Crystal record: NbZrSn2O8 (P-4m2)

This crystal was derived from HfZrTi2O8 (P-4m2; itself made from HfO2 by substitution) by replacing Hf by Nb, then replacing Ti by Sn.

How was it computed?
The geometry is from PBEsol (VASP, 520 eV cutoff) under symmetry constraints. Values from the machine-learned potential MACE-MPA-0 follow a separate relaxation.

Computing times, on virtual CPUs of a shared server
Method | k-points | One run
PBEsol (VASP) | 9×9×3 | 3.2 min on 1 CPU
r2SCAN (VASP) | 9×9×3 | 4.2 min on 2 CPUs
MACE-MPA-0 | n/a | under 1 s on 1 CPU
One run is the wall time to compute the 12-atom cell from scratch, at fixed geometry with those k-points, plus any analysis of its bands, orbitals and charges, which differs between methods.

A machine-learned potential finds that this structure, once disturbed, distorts and gains at least 50 meV per atom. The density of states is a broadened average over interpolated bands, and can be 20% or more from the value at the Fermi level itself. The orbitals' densities at the program's own Fermi level add up to more than the PBEsol density of states. Two such values in three are over 10% too low, and some by half.

What does the calculation predict?
Property | PBEsol | MACE-MPA-0
Formation energy (eV/atom) | −2.345 | −2.354
Volume per atom (Å³) | 11.22 | 11.95
Density of states within 0.4 eV of E_F (states/eV per atom) | 0.25 | n/a

It has no band gap in PBEsol.

What is known of its stability?
At 0 K, MACE-MPA-0 finds it unstable, with imaginary vibration at the zone centre (down to 59i cm⁻¹).

Where are the atoms?
The crystal is tetragonal (P-4m2). Its primitive cell in fractional coordinates:
a, b, c = 3.563, 3.563, 10.607 Å; α, β, γ = 90°, 90°, 90°
O 0 0.5 0.3518
O 0.5 0 0.414
O 0.5 0 0.1547
O 0 0.5 0.0953
O 0 0.5 0.8453
O 0.5 0 0.9047
O 0.5 0 0.6482
O 0 0.5 0.586
Sn 0.5 0.5 0.2489
Sn 0.5 0.5 0.7511
Zr 0 0 0
Nb 0 0 0.5